Relaxed structures: InSe

Hydrostatic pressure was applied to InSe. The atoms and the lattice relaxed at each pressure.

InSe (R3m), at 1.5 GPa, relaxed in PBE+D3(BJ) (VASP):
{"group": "R3m", "cell": {"a": 3.991, "c": 24.318}, "sites": [["In", "3a", 0, 0, 0.0008], ["In", "3a", 0, 0, 0.887], ["Se", "3a", 0, 0, 0.1671], ["Se", "3a", 0, 0, 0.3875]]}

InSe (R3m), at 3 GPa, relaxed in PBE+D3(BJ) (VASP):
{"group": "R3m", "cell": {"a": 3.949, "c": 23.969}, "sites": [["In", "3a", 0, 0, 0.1134], ["In", "3a", 0, 0, 0.9989], ["Se", "3a", 0, 0, 0.6109], ["Se", "3a", 0, 0, 0.8345]]}

InSe (R3m), at 4.5 GPa, relaxed in PBE+D3(BJ) (VASP):
{"group": "R3m", "cell": {"a": 3.91, "c": 23.724}, "sites": [["In", "3a", 0, 0, 0.0012], ["In", "3a", 0, 0, 0.8864], ["Se", "3a", 0, 0, 0.1643], ["Se", "3a", 0, 0, 0.3903]]}
